Crystal record: Zn2VSe2S2 (C2)

Zn2VSe2S2 was built from Zn2SnSe4 (I-4) by replacing Sn by V, then making a 1 + 1 superlattice of Se and S (001) planes.

Method
VASP relaxed the cell in r2SCAN, with PBE PAW potentials (S, V_sv, Zn, Se), a 500 eV cutoff, Gaussian smearing of 0.1 eV. A copy was also relaxed with PBEsol (VASP) and the machine-learned potential SevenNet-l3i5.

Computing times, on virtual CPUs of a shared Intel Xeon server
Method | k-points | One run
r2SCAN (VASP) | 8×8×8 | not given
PBEsol (VASP) | 8×8×8 | not given
SCAN (GPAW) | 8×8×8 | 43 min on 8 CPUs
HSE06 (VASP) | 4×4×4 | not given
SevenNet-l3i5 | n/a | under 1 s on 1 CPU
PBEsol+DMFT (w2dynamics) | 6×6×6 | not given
One run is the wall time to compute the 7-atom cell from scratch, at fixed geometry with those k-points, plus any analysis of its bands, orbitals and charges, which differs between methods. DMFT's k-points and times are for primitive cells, which can have fewer atoms, and one run covers its bands and all the iterations of its loop.

r2SCAN tends to overstate a metal's moments. The formation energy's elemental references include the S8 molecule. Optical values are for the mean permittivity over polarisations, from direct transitions, broadened by 0.1 eV or more, and lack excitons, local fields and phonons. They have a k-mesh of their own (12×12×12), which can leave them a few per cent off. In tests on transparent crystals, the index at 589 nm was typically 11% too high in PBEsol and 6% too high in r2SCAN. Where d or f shells are partly filled, semilocal DFT can put their empty levels several eV too low, or make an insulator a metal, and the spectrum is then far off. In tests on known crystals, the index and extinction at 193 nm were typically 0.1 off, and at times 0.6. Bulk Zn2VSe2S2 (1 + 1 superlattice) was computed with parallel spins. At its relaxed geometry under PBEsol, one antiparallel start ends about 30 meV per magnetic atom higher, and no other order was tried.

Properties
Property | r2SCAN | PBEsol | SevenNet-l3i5
Formation energy (eV/atom) | −0.771 | −0.566 | −0.638
Spin moment per atom (μB) | 0.14 | 0.14 | n/a
Volume per atom (Å³) | 22.64 | 21.69 | 23.20
Reflectance at 589 nm (%) | 22.6 | 33.0 | n/a
Refractive index at 589 nm | 2.77 | 3.57 | n/a
Extinction coefficient at 193 nm | 1.08 | 1.58 | n/a

It has no band gap in r2SCAN, and the states at the Fermi level are mainly V d. Dynamical mean-field theory (PBEsol+DMFT in w2dynamics; U = 4.9 eV and J = 0.64 eV on V d; a static U of 3 eV on S p and 3 eV on Se p) describes the paramagnet at 600 K. Such results depend on U and J, and some true Mott insulators stay metals. The paramagnet is a metal whose quasiparticles are damped, so its mass enhancement is rough. It has a mass enhancement of 2.2 and unscreened d moments of up to 1.2 μB.

Stability
At 0 K, SevenNet-l3i5 finds no imaginary vibration in a supercell of 56 atoms.

Structure
The crystal is monoclinic (C2). Its primitive cell in fractional coordinates:
a, b, c = 5.438, 5.446, 6.571 Å; α, β, γ = 114.01°, 66.03°, 88.96°
Zn 0.004 0.996 0.9921
Zn 0.2418 0.2582 0.5164
S 0.3843 0.621 0.752
S 0.8637 0.131 0.752
Se 0.6254 0.8542 0.2514
Se 0.1233 0.3972 0.2514
V 0.5076 0.4924 0.9848